Relaxed structures: HfSnSe4

Sheets with different numbers of (100) layers were taken from layered HfSnSe4, stacked as in the bulk. Indices refer to the conventional cell of the ordered crystal (C2/m). On the hexagonal axes of the simpler crystal in which Sn and Hf aren't told apart, (100) is of the type {0001}. Each sheet stands free in vacuum, and its atoms and in-plane lattice relaxed.

A sheet of HfSnSe4 (C2/m), 1 layer, relaxed in PBE+D3(BJ) (VASP):
6
Lattice="6.6936 0 0 0 3.7137 0 0 0 16.1751" pbc="T T F"
Se 2.176 0 6.489
Se 5.631 1.857 6.485
Hf 0 0 8.088
Sn 3.347 1.857 8.088
Se 4.518 0 9.687
Se 1.062 1.857 9.69
